Ti2GaO (R3m)

Ti2GaO was derived from Ti2GaN (R3m) by replacing N by O.

Method
The geometry is from r2SCAN (our DFT code, 500 eV cutoff) under symmetry constraints. Single-point runs followed with RPA@r2SCAN (VASP). Values from the hybrid HSE06 (our DFT code) and PBEsol (our DFT code) follow a separate relaxation.

Computing times, on virtual CPUs of a shared AMD EPYC server
Method | k-points | One run
r2SCAN (our DFT code) | 14×14×14 | 70 s on 1 CPU
PBEsol (our DFT code) | 14×14×14 | 40 s on 1 CPU
LAK (VASP) | 14×14×14 | not given
TM (VASP) | 14×14×14 | not given
HSE06 (our DFT code) | 11×11×11 | 1.9 min on 6 CPUs
RPA@r2SCAN (VASP) | n/a | not given
One run is the wall time to compute the 4-atom cell from scratch, at fixed geometry with those k-points, plus any analysis of its bands, orbitals and charges, which differs between methods. The RPA's time for a cell covers about twenty starts of its program, on the primitive cell and several k-meshes, which count as one run.

The RPA's numerical error is about 5 meV per atom in a crystal with a clear gap and 15 in one without, or at times three times that, so it doesn't resolve smaller differences. The Fermi velocity is from interpolated bands, which at times puts it 10 to 20% too low. HSE06 tends to make a metal's bands too wide and its moments too large, so a GGA is often nearer to measurement. The density of states is a broadened average over interpolated bands, and can be 20% or more from the value at the Fermi level itself.

Properties
Formation energy (eV/atom): r2SCAN gives −1.594, HSE06 gives −1.509, PBEsol gives −1.570, RPA@r2SCAN gives −1.549
Volume per atom (Å³): r2SCAN gives 12.72, HSE06 gives 12.61, PBEsol gives 12.52
Bulk modulus (GPa): PBEsol gives 168
Density of states at E_F (states/eV per atom): r2SCAN gives 0.71, HSE06 gives 0.52, PBEsol gives 0.64
Shear modulus (GPa): PBEsol gives 77
Debye temperature from elasticity (K): PBEsol gives 512
Highest phonon at Γ (cm⁻¹): r2SCAN gives 509, HSE06 gives 526, PBEsol gives 521
Mean Fermi velocity (10⁵ m/s): r2SCAN gives 2.0, HSE06 gives 2.8, PBEsol gives 2.1

It has no band gap in r2SCAN, and the states at the Fermi level are mainly Ti d. It has none in HSE06 either.

Stability
At 0 K, r2SCAN finds no imaginary vibration at the zone centre.

Structure
The crystal is trigonal, R3m (No. 160, hexagonal axes), with a = 2.904 Å, c = 20.907 Å. Its sites are O 3a (0, 0, 0.6096); Ti 3a (0, 0, 0.0056), 3a (0, 0, 0.2129); Ga 3a (0, 0, 0.4420).